Crystal record: Ca2ZnAl (Cmcm)

Ca2ZnAl was modelled from Ca2GaAl (Cmcm) by replacing Ga by Zn.

r2SCAN: meta-GGA DFT, gave the structure
HSE06: hybrid DFT, relaxed for itself
PBEsol: plane-wave DFT, relaxed for itself

Computing times, on virtual CPUs of a shared AMD EPYC server
Method | k-points | One run
r2SCAN | 6×6×7 | 73 s on 1 CPU
PBEsol | 6×6×7 | 46 s on 1 CPU
r2SCAN+D3(BJ)-ATM | 6×6×7 | 43 s on 1 CPU
HSE12s | 5×5×6 | 47 s on 4 CPUs
HSE06 | 5×5×6 | 48 s on 4 CPUs
One run is the wall time to compute the 8-atom cell from scratch, at fixed geometry with those k-points, plus any analysis of its bands, orbitals and charges, which differs between methods.

The resistivity is only the part that phonons cause in a perfect, ordered crystal, by the Boltzmann equation with harmonic phonons and no thermal expansion. In tests, half of 74 compounds measured 1.1 to 2 times r2SCAN's value, or 1.2 to 2.1 times PBEsol's, in part from their defects. A quarter measured more, carbides often several times as much, and a few about a third less than was computed. The mean over directions is the inverse of the mean conductivity, and is near a polycrystal's value. HSE06 tends to make a metal's bands too wide and its moments too large, so a GGA is often nearer to measurement.

Property | Method and value
Formation energy (eV/atom) | r2SCAN gives −0.262, HSE06 gives −0.215, PBEsol gives −0.237
Volume per atom (Å³) | r2SCAN gives 24.84, HSE06 gives 25.67, PBEsol gives 24.16
Resistivity from phonons at 300 K (mean over directions), in μΩ cm | r2SCAN gives 33.9, PBEsol gives 31.5
Bulk modulus (GPa) | PBEsol gives 41

It has no band gap in r2SCAN. It has none in HSE12s or HSE06 either.

At 0 K, r2SCAN finds no imaginary vibration in a supercell of 64 atoms.

The crystal is orthorhombic (Cmcm). Its primitive cell in extended XYZ format, in Å:
8
Lattice="4.5984 -3.806 0 4.5984 3.806 0 0 0 5.6781" pbc="T T T"
Al 0 0 0
Al 0 0 2.839
Ca 6.251 -1.12 1.42
Ca 2.946 1.12 4.259
Ca 6.251 1.12 4.259
Ca 2.946 -1.12 1.42
Zn 4.598 1.613 1.42
Zn 4.598 -1.613 4.259